Relaxed structures: MgCdZn2S4

Biaxial strain was applied to MgCdZn2S4 in the (0001) plane. Positive strain is tensile. The atoms and the rest of the lattice relaxed, so that the only stress is the imposed one.

MgCdZn2S4 (P3m1), -2% biaxial strain in the (0001) plane, relaxed in r2SCAN:
{"group": "P3m1", "cell": {"a": 3.857, "c": 13.15}, "sites": [["Cd", "1a", 0, 0, 0.5057], ["Mg", "1a", 0, 0, 0.0012], ["S", "1a", 0, 0, 0.1872], ["S", "1a", 0, 0, 0.6976], ["S", "1b", "1/3", "2/3", 0.4225], ["S", "1c", "2/3", "1/3", 0.9332], ["Zn", "1b", "1/3", "2/3", 0.2462], ["Zn", "1c", "2/3", "1/3", 0.7564]]}

MgCdZn2S4 (P3m1), -2% biaxial strain in the (0001) plane, relaxed in PBEsol:
{"group": "P3m1", "cell": {"a": 3.834, "c": 13.081}, "sites": [["Cd", "1a", 0, 0, 0.5059], ["Mg", "1a", 0, 0, 0.0015], ["S", "1a", 0, 0, 0.1884], ["S", "1a", 0, 0, 0.6968], ["S", "1b", "1/3", "2/3", 0.4232], ["S", "1c", "2/3", "1/3", 0.9319], ["Zn", "1b", "1/3", "2/3", 0.247], ["Zn", "1c", "2/3", "1/3", 0.7552]]}

MgCdZn2S4 (P3m1), -1% biaxial strain in the (0001) plane, relaxed in r2SCAN:
{"group": "P3m1", "cell": {"a": 3.897, "c": 13.056}, "sites": [["Cd", "1a", 0, 0, 0.5046], ["Mg", "1a", 0, 0, 0.0003], ["S", "1a", 0, 0, 0.1879], ["S", "1a", 0, 0, 0.6983], ["S", "1b", "1/3", "2/3", 0.4235], ["S", "1c", "2/3", "1/3", 0.9342], ["Zn", "1b", "1/3", "2/3", 0.2456], ["Zn", "1c", "2/3", "1/3", 0.7558]]}

MgCdZn2S4 (P3m1), -1% biaxial strain in the (0001) plane, relaxed in PBEsol:
{"group": "P3m1", "cell": {"a": 3.873, "c": 12.984}, "sites": [["Cd", "1a", 0, 0, 0.5047], ["Mg", "1a", 0, 0, 0.0006], ["S", "1a", 0, 0, 0.1892], ["S", "1a", 0, 0, 0.6976], ["S", "1b", "1/3", "2/3", 0.4242], ["S", "1c", "2/3", "1/3", 0.9329], ["Zn", "1b", "1/3", "2/3", 0.2463], ["Zn", "1c", "2/3", "1/3", 0.7546]]}

MgCdZn2S4 (P3m1), +1% biaxial strain in the (0001) plane, relaxed in r2SCAN:
{"group": "P3m1", "cell": {"a": 3.975, "c": 12.869}, "sites": [["Cd", "1a", 0, 0, 0.5021], ["Mg", "1a", 0, 0, 0.9984], ["S", "1a", 0, 0, 0.1892], ["S", "1a", 0, 0, 0.6996], ["S", "1b", "1/3", "2/3", 0.4254], ["S", "1c", "2/3", "1/3", 0.9362], ["Zn", "1b", "1/3", "2/3", 0.2444], ["Zn", "1c", "2/3", "1/3", 0.7548]]}

MgCdZn2S4 (P3m1), +1% biaxial strain in the (0001) plane, relaxed in PBEsol:
{"group": "P3m1", "cell": {"a": 3.951, "c": 12.789}, "sites": [["Cd", "1a", 0, 0, 0.5022], ["Mg", "1a", 0, 0, 0.9986], ["S", "1a", 0, 0, 0.1904], ["S", "1a", 0, 0, 0.699], ["S", "1b", "1/3", "2/3", 0.4262], ["S", "1c", "2/3", "1/3", 0.9351], ["Zn", "1b", "1/3", "2/3", 0.2449], ["Zn", "1c", "2/3", "1/3", 0.7536]]}

MgCdZn2S4 (P3m1), +2% biaxial strain in the (0001) plane, relaxed in r2SCAN:
{"group": "P3m1", "cell": {"a": 4.015, "c": 12.775}, "sites": [["Cd", "1a", 0, 0, 0.5009], ["Mg", "1a", 0, 0, 0.9973], ["S", "1a", 0, 0, 0.1898], ["S", "1a", 0, 0, 0.7002], ["S", "1b", "1/3", "2/3", 0.4265], ["S", "1c", "2/3", "1/3", 0.9372], ["Zn", "1b", "1/3", "2/3", 0.2438], ["Zn", "1c", "2/3", "1/3", 0.7543]]}

MgCdZn2S4 (P3m1), +2% biaxial strain in the (0001) plane, relaxed in PBEsol:
{"group": "P3m1", "cell": {"a": 3.991, "c": 12.693}, "sites": [["Cd", "1a", 0, 0, 0.5009], ["Mg", "1a", 0, 0, 0.9975], ["S", "1a", 0, 0, 0.191], ["S", "1a", 0, 0, 0.6997], ["S", "1b", "1/3", "2/3", 0.4272], ["S", "1c", "2/3", "1/3", 0.9362], ["Zn", "1b", "1/3", "2/3", 0.2443], ["Zn", "1c", "2/3", "1/3", 0.7532]]}

MgCdZn2S4 (P3m1), +2% biaxial strain in the (0001) plane, other dimensions held, relaxed in r2SCAN:
{"group": "P3m1", "cell": {"a": 4.015, "c": 12.963}, "sites": [["Cd", "1a", 0, 0, 0.5015], ["Mg", "1a", 0, 0, 0.9981], ["S", "1a", 0, 0, 0.1893], ["S", "1a", 0, 0, 0.6993], ["S", "1b", "1/3", "2/3", 0.4259], ["S", "1c", "2/3", "1/3", 0.9361], ["Zn", "1b", "1/3", "2/3", 0.2449], ["Zn", "1c", "2/3", "1/3", 0.7548]]}

MgCdZn2S4 (P3m1), +2% biaxial strain in the (0001) plane, other dimensions held, relaxed in PBEsol:
{"group": "P3m1", "cell": {"a": 3.991, "c": 12.887}, "sites": [["Cd", "1a", 0, 0, 0.5016], ["Mg", "1a", 0, 0, 0.9983], ["S", "1a", 0, 0, 0.1906], ["S", "1a", 0, 0, 0.6987], ["S", "1b", "1/3", "2/3", 0.4267], ["S", "1c", "2/3", "1/3", 0.935], ["Zn", "1b", "1/3", "2/3", 0.2455], ["Zn", "1c", "2/3", "1/3", 0.7536]]}
